Computed properties of In2PAs (P-6m2)

The starting structure is that of AlAs (P6_3/mmc), with half of the As replaced by P and Al replaced by In in one ordered arrangement.

How was it computed?
Structure relaxed by r2SCAN in the program VASP. Also run on that structure: the hybrid HSE06 (VASP). Relaxed separately: PBEsol (Quantum ESPRESSO) and the machine-learned potential PET-MAD-S 1.6.

Computing times, on virtual CPUs of a shared AMD EPYC server
Method | k-points | One run
r2SCAN (VASP) | 11×11×5 | not given
r2SCAN (GPAW) | 11×11×5 | 51 s on 8 CPUs
PBEsol (Quantum ESPRESSO) | 11×11×5 | not given
r2SCAN+rVV10 (VASP) | 11×11×5 | not given
MS-B86bl (VASP) | 11×11×5 | not given
HSE06 (VASP) | 12×12×6 | not given
HSEsol (VASP) | 12×12×6 | not given
PET-MAD-S 1.6 | n/a | under 1 s on 1 CPU
One run is the wall time to compute the 4-atom cell from scratch, at fixed geometry with those k-points, plus any analysis of its bands, orbitals and charges, which differs between methods. HSE06 (VASP) takes its exact exchange from every second k-point along each axis. HSEsol (VASP) takes its exact exchange from every second k-point along each axis.

The formation energy's elemental references include orthorhombic P. The Fermi velocity is from interpolated bands, which at times puts it 10 to 20% too low. HSE06 tends to make a metal's bands too wide and its moments too large, so a GGA is often nearer to measurement. The density of states is a broadened average over interpolated bands, and can be 20% or more from the value at the Fermi level itself.

Where are the atoms?
The crystal is hexagonal (P-6m2). Its primitive cell in extended XYZ format, in Å:
4
Lattice="3.9152 0 0 -1.9576 3.3907 0 0 0 6.6832" pbc="T T T"
P 1.958 1.13 3.342
As 0 2.26 0
In 0 0 1.726
In 0 0 4.958

What does the calculation predict?
Property | r2SCAN | HSE06 | PBEsol | PET-MAD-S 1.6
Formation energy (eV/atom) | −0.062 | n/a | 0.010 | −0.044
Volume per atom (Å³) | 22.18 | n/a | 21.73 | 22.20
Bulk modulus (GPa) | n/a | n/a | n/a | 71
Density of states at E_F (states/eV per atom) | 0.33 | 0.27 | 0.35 | n/a
Mean Fermi velocity (10⁵ m/s) | 6.8 | 8.5 | 7.6 | n/a

It has no band gap in r2SCAN, and the states at the Fermi level are mainly As p and P p. It has none in HSE06 or HSEsol either.

What has been measured?
A sample of this composition has been made, with a cell that fits F-43m (quoted by Kekelidze et al., 2022).

What is known of its stability?
At 0 K, PET-MAD-S 1.6 finds no imaginary vibration in a supercell of 32 atoms.